Relaxed structures: La2O3

In La2O3, one La atom in 12 was replaced by Ba or Ce. All runs used one cell of 30 atoms, in which the atoms and the lattice relaxed.

Ba substituting for La in La2O3 (P-3m1), 1 in 12, spin-polarized, relaxed in PBE (VASP):
{"group": "P31m", "cell": {"a": 6.871, "c": 12.421}, "sites": [["Ba", "1a", 0, 0, 0.6171], ["La", "1a", 0, 0, 0.1245], ["La", "2b", "1/3", "2/3", 0.1213], ["La", "2b", "1/3", "2/3", 0.6258], ["La", "3c", 0, 0.6609, 0.3727], ["La", "3c", 0, 0.6658, 0.877], ["O", "1a", 0, 0, 0.3259], ["O", "1a", 0, 0, 0.8351], ["O", "2b", "1/3", "2/3", 0.3152], ["O", "2b", "1/3", "2/3", 0.8298], ["O", "3c", 0, 0.3388, 0.0042], ["O", "3c", 0, 0.3608, 0.4915], ["O", "3c", 0, 0.6477, 0.6835], ["O", "3c", 0, 0.6692, 0.1756]]}

Ce substituting for La in La2O3 (P-3m1), 1 in 12, spin-polarized, relaxed in PBE (VASP):
{"group": "P31m", "cell": {"a": 6.808, "c": 12.359}, "sites": [["Ce", "1a", 0, 0, 0.3735], ["La", "1a", 0, 0, 0.8762], ["La", "2b", "1/3", "2/3", 0.3767], ["La", "2b", "1/3", "2/3", 0.8756], ["La", "3c", 0, 0.6667, 0.1238], ["La", "3c", 0, 0.6676, 0.6225], ["O", "1a", 0, 0, 0.1789], ["O", "1a", 0, 0, 0.6778], ["O", "2b", "1/3", "2/3", 0.1786], ["O", "2b", "1/3", "2/3", 0.6766], ["O", "3c", 0, 0.3318, 0.4995], ["O", "3c", 0, 0.3331, 0.0009], ["O", "3c", 0, 0.6666, 0.8226], ["O", "3c", 0, 0.6718, 0.3236]]}
